CeNi4Sn (Cmmm)

This crystal was modelled from CeNi4Si (Cmmm) by replacing Si by Sn.

We optimised the atoms and lattice with plane-wave PBE in GPAW, keeping the symmetry. We then ran rSCAN (VASP) on the result. For comparison we relaxed it with the machine-learned potential MACE-MPA-0.

Computing times, on virtual CPUs of a shared server
Method | k-points | One run
PBE (GPAW) | 8×8×9 | 2.7 min on 8 CPUs
rSCAN (VASP) | 8×8×9 | not given
MACE-MPA-0 | n/a | under 1 s on 1 CPU
One run is the wall time to compute the 6-atom cell from scratch, at fixed geometry with those k-points, plus any analysis of its bands, orbitals and charges, which differs between methods.

The density of states is a broadened average over interpolated bands, and can be 20% or more from the value at the Fermi level itself. The orbitals' densities at the program's own Fermi level add up to more than the PBE density of states. Two such values in three are over 10% too low, and some by half. The properties listed below are for a state with no moment on Ni.

The crystal is orthorhombic (Cmmm). Its primitive cell in POSCAR format:
CeNi4Sn
1.0
5.0922 -0.1529 0
-2.3831 4.5027 0
0 0 4.1716
Sn Ni Ce
1 4 1
Direct
0.5 0.5 0.5
0.3094 0.6906 0
0.6906 0.3094 0
0.5 0 0.5
0 0.5 0.5
0 0 0

Property | Method and value
Formation energy (eV/atom) | PBE gives −0.384, MACE-MPA-0 gives −0.369
Volume per atom (Å³) | PBE gives 15.69, MACE-MPA-0 gives 15.56
Bulk modulus (GPa) | MACE-MPA-0 gives 127
Density of states at E_F (states/eV per atom) | PBE gives 1.42, rSCAN gives 1.29

It has no band gap in PBE, and the states at the Fermi level are mainly Ce f and Ni d.

At 0 K, MACE-MPA-0 finds no imaginary vibration in a supercell of 48 atoms.